Relaxed structures: InGaP2

Biaxial strain was applied to InGaP2 in the (0001) plane. Positive strain is tensile. The atoms and the rest of the lattice relaxed, so that the only stress is the imposed one.

InGaP2 (P3m1), -1.6% biaxial strain in the (0001) plane, relaxed in PBE (VASP):
{"group": "P3m1", "cell": {"a": 3.977, "c": 6.723}, "sites": [["Ga", "1a", 0, 0, 0.0018], ["In", "1b", "1/3", "2/3", 0.5047], ["P", "1a", 0, 0, 0.356], ["P", "1b", "1/3", "2/3", 0.8875]]}

InGaP2 (P3m1), -0.8% biaxial strain in the (0001) plane, relaxed in PBE (VASP):
{"group": "P3m1", "cell": {"a": 4.009, "c": 6.7}, "sites": [["Ga", "1a", 0, 0, 0.0013], ["In", "1b", "1/3", "2/3", 0.5035], ["P", "1a", 0, 0, 0.3572], ["P", "1b", "1/3", "2/3", 0.8881]]}

InGaP2 (P3m1), +0.8% biaxial strain in the (0001) plane, relaxed in PBE (VASP):
{"group": "P3m1", "cell": {"a": 4.074, "c": 6.654}, "sites": [["Ga", "1a", 0, 0, 0.0004], ["In", "1b", "1/3", "2/3", 0.501], ["P", "1a", 0, 0, 0.3595], ["P", "1b", "1/3", "2/3", 0.8891]]}

InGaP2 (P3m1), +1.6% biaxial strain in the (0001) plane, relaxed in PBE (VASP):
{"group": "P3m1", "cell": {"a": 4.106, "c": 6.633}, "sites": [["Ga", "1a", 0, 0, 0.9999], ["In", "1b", "1/3", "2/3", 0.4999], ["P", "1a", 0, 0, 0.3606], ["P", "1b", "1/3", "2/3", 0.8896]]}

InGaP2 (P3m1), +1.6% biaxial strain in the (0001) plane, other dimensions held, relaxed in PBE (VASP):
{"group": "P3m1", "cell": {"a": 4.106, "c": 6.677}, "sites": [["Ga", "1a", 0, 0, 0.0005], ["In", "1b", "1/3", "2/3", 0.5003], ["P", "1a", 0, 0, 0.3601], ["P", "1b", "1/3", "2/3", 0.8891]]}
